Relaxed structures: TiAl2

One point defect at a time was put into TiAl2: Al vacancy (next to 6 Al and 6 Ti); Al vacancy (next to 8 Al and 4 Ti); Ti vacancy. The perfect cell has 24 atoms. Its lattice was held, and the atoms relaxed.

A neutral Al vacancy (next to 6 Al and 6 Ti) in TiAl2 (I41/amd), 24-atom cell, relaxed in r2SCAN (VASP):
23
Lattice="-3.9477 3.9477 0 -3.9477 -3.9477 0 1.9738 1.9738 12.0829" pbc="T T T"
Ti -3.948 0 1.89
Ti 0 0 1.891
Al -1.974 1.974 2.039
Al -1.974 -1.974 2.082
Al -5.92 -0.002 3.956
Al -1.976 0.002 3.956
Ti -3.948 -1.974 4.149
Ti -3.948 1.974 4.149
Al -1.974 -1.974 6.058
Al -3.948 0 6.064
Al 0 0 6.054
Al -1.974 1.974 6.058
Ti -3.947 1.978 7.959
Ti 0 1.97 7.959
Al -1.951 0 8.154
Al -1.996 3.948 8.154
Al -3.948 0 10.014
Ti -1.974 -1.974 10.17
Ti -1.974 1.974 10.169
Al 0 1.942 12.049
Al -3.948 2.006 12.049
Al -1.975 0 12.071
Al -1.973 3.948 12.071

A neutral Al vacancy (next to 6 Al and 6 Ti) in TiAl2 (I41/amd), 24-atom cell, relaxed in PBEsol (VASP):
23
Lattice="-3.9343 3.9343 0 -3.9343 -3.9343 0 1.9671 1.9671 12.0618" pbc="T T T"
Ti -3.934 0 1.881
Ti 0 0 1.883
Al -1.967 1.967 2.036
Al -1.967 -1.967 2.082
Al -5.9 -0.003 3.944
Al -1.969 0.003 3.944
Ti -3.935 -1.967 4.142
Ti -3.934 1.967 4.142
Al -1.967 -1.967 6.047
Al -1.967 1.967 6.047
Al -3.934 0 6.06
Al 0 0 6.051
Ti -3.934 1.962 7.951
Ti 0 1.972 7.951
Al -1.931 -0.001 8.158
Al -2.003 3.935 8.158
Al -3.934 0 9.994
Ti -1.967 1.967 10.15
Ti -1.967 -1.967 10.15
Al -1.963 0 12.037
Al 0 1.929 12.021
Al -3.934 2.005 12.021
Al -1.971 3.935 12.037

A neutral Al vacancy (next to 8 Al and 4 Ti) in TiAl2 (I41/amd), 24-atom cell, relaxed in r2SCAN (VASP):
23
Lattice="-3.9477 3.9477 0 -3.9477 -3.9477 0 1.9738 1.9738 12.0829" pbc="T T T"
Al -3.945 -1.974 0.005
Al -5.926 0.003 -0.001
Al -1.969 -0.003 -0.001
Al -3.951 1.974 0.005
Ti -3.948 0 1.897
Ti 0 0 1.918
Al -1.974 -1.974 2.091
Al -1.974 1.974 2.091
Al -5.968 0 3.993
Al -1.927 0 3.993
Ti -3.948 -1.91 4.136
Ti -3.947 1.91 4.136
Al -1.974 -1.974 6.046
Al -1.974 1.974 6.046
Al -3.948 0 6.052
Ti -3.947 1.968 7.936
Ti 0 1.979 7.936
Al -1.949 0 8.093
Al -1.999 3.947 8.093
Al -3.948 0 9.986
Al 0 0 9.955
Ti -1.974 -1.974 10.192
Ti -1.974 1.974 10.191

A neutral Al vacancy (next to 8 Al and 4 Ti) in TiAl2 (I41/amd), 24-atom cell, relaxed in PBEsol (VASP):
23
Lattice="-3.9343 3.9343 0 -3.9343 -3.9343 0 1.9671 1.9671 12.0618" pbc="T T T"
Al -3.932 -1.967 0.001
Al -5.906 0.002 0.001
Al -1.963 -0.002 0.001
Al -3.936 1.967 0.001
Ti -3.934 0 1.897
Ti 0 0 1.913
Al -1.967 -1.967 2.093
Al -1.967 1.967 2.093
Al -5.959 0 3.99
Al -1.91 0 3.99
Ti -3.935 -1.895 4.124
Ti -3.934 1.895 4.124
Al -1.967 -1.967 6.033
Al -3.934 0 6.046
Al -1.967 1.967 6.033
Ti -3.934 1.957 7.928
Ti 0 1.977 7.928
Al -1.935 0 8.074
Al -1.999 3.934 8.074
Al 0 0 9.937
Al -3.934 0 9.96
Ti -1.967 -1.967 10.171
Ti -1.967 1.967 10.171

A neutral Ti vacancy in TiAl2 (I41/amd), 24-atom cell, relaxed in r2SCAN (VASP):
23
Lattice="-3.9477 3.9477 0 -3.9477 -3.9477 0 1.9738 1.9738 12.0829" pbc="T T T"
Al -5.922 0 0.007
Al -1.974 0 0.016
Al -3.948 1.974 0.049
Ti -3.944 -0.05 1.913
Ti -0.003 0.05 1.913
Al -5.906 1.972 2.105
Al -1.989 1.975 2.105
Al -5.922 0 3.992
Al -1.974 0 3.996
Ti -3.948 -1.974 4.159
Al -3.947 0.029 5.985
Al -5.901 1.975 5.999
Al -1.994 1.973 5.999
Al -3.949 3.919 5.985
Ti -3.948 1.974 7.895
Ti 0 1.974 7.963
Al -1.974 0 8.107
Al -1.974 3.948 8.11
Al -3.944 0.01 9.992
Al -3.951 3.937 9.992
Ti -1.988 -1.981 10.197
Ti -1.96 1.981 10.197
Al -1.974 0 12.079

A neutral Ti vacancy in TiAl2 (I41/amd), 24-atom cell, relaxed in PBEsol (VASP):
23
Lattice="-3.9343 3.9343 0 -3.9343 -3.9343 0 1.9671 1.9671 12.0618" pbc="T T T"
Al -5.901 0 0.009
Al -1.967 0 0.019
Al -3.934 1.967 0.048
Ti -3.931 -0.056 1.906
Ti -0.003 0.056 1.906
Al -5.882 1.966 2.107
Al -1.986 1.968 2.107
Al -5.901 0 3.98
Al -1.967 0 3.983
Ti -3.934 -1.967 4.15
Al -3.933 0.027 5.979
Al -5.881 1.968 5.985
Al -1.988 1.966 5.985
Al -3.935 3.908 5.979
Ti -3.934 1.967 7.88
Ti 0 1.967 7.951
Al -1.967 0 8.098
Al -1.967 3.934 8.1
Al -3.931 0.011 9.971
Al -3.938 3.923 9.971
Ti -1.982 -1.975 10.181
Ti -1.952 1.975 10.181
Al -1.967 0 12.056
